Co4GeP8 (I41/a)

The starting structure is that of Cu4SiP8 (I41/a), with Cu replaced by Co, and Si replaced by Ge.

Method
VASP relaxed the atoms and the lattice in PBE, with PBE PAW potentials (P, Co, Ge_d), a 520 eV cutoff, Gaussian smearing of 0.1 eV and 5×5×5 k-points along the computed cell's own vectors. The spins are collinear and spin–orbit coupling is left out, so no moment has an orbital part. An atom's moment is the part within a sphere round it, so the atoms' moments needn't add up to the cell's.

Computing times, on virtual CPUs of a shared server
Method | k-points | Work | Runs | Total CPU time
PBE (VASP) | 5×5×5 | 1 cell of 26 atoms, relaxed | 5 | 8.7 h
A total includes any relaxation, mostly from another method's geometry, and further runs for band edges, spin states, other properties or references, whose cells and meshes can differ.

The atoms moved far, or the cell changed much in shape, as it relaxed. So its bonds may not be those of the starting structure. The PBE formation energy is against the pure elements, each relaxed by the same method, and has no fitted corrections. In a test on known compounds, such values lay typically 0.05 eV per atom from measured enthalpies, and over 0.18 in one case of ten. It doesn't show whether the crystal is stable against other compounds.

Results
Property | Method and value
Net spin moment of the 26-atom cell | PBE gives 0.00 μB
Formation energy | PBE gives −0.201 eV/atom
Volume | PBE gives 14.59 Å³ per atom

In PBE the state given has no atom with a moment of 0.1 μB or more, and no gap or one of under 0.1 eV. Its spins started with sizes of 2.5 μB on Co. The crystal was first relaxed from a start with parallel spins, and two other patterns of signs were then tried at that geometry. Both ended with much the same moments as the first. An order that wasn't tried may lie lower. The relaxation kept the symmetry of the atoms and their starting spins. Any distortions of under 0.02 Å were then averaged out.

Structure
The crystal is tetragonal, I41/a (No. 88, origin choice 1), with a = 11.002 Å, c = 6.266 Å. These and the sites are of the conventional cell, and the computed one has 26 atoms.

Element | Site | Position | Spin moment in PBE (μB)
P | 16f | 0.1380, 0.4131, 0.0226 | 0.00
P | 16f | 0.2848, 0.1468, 0.0826 | 0.00
Co | 16f | 0.1728, 0.0365, 0.5163 | 0.00
Ge | 4a | 0, 0, 0 | 0.00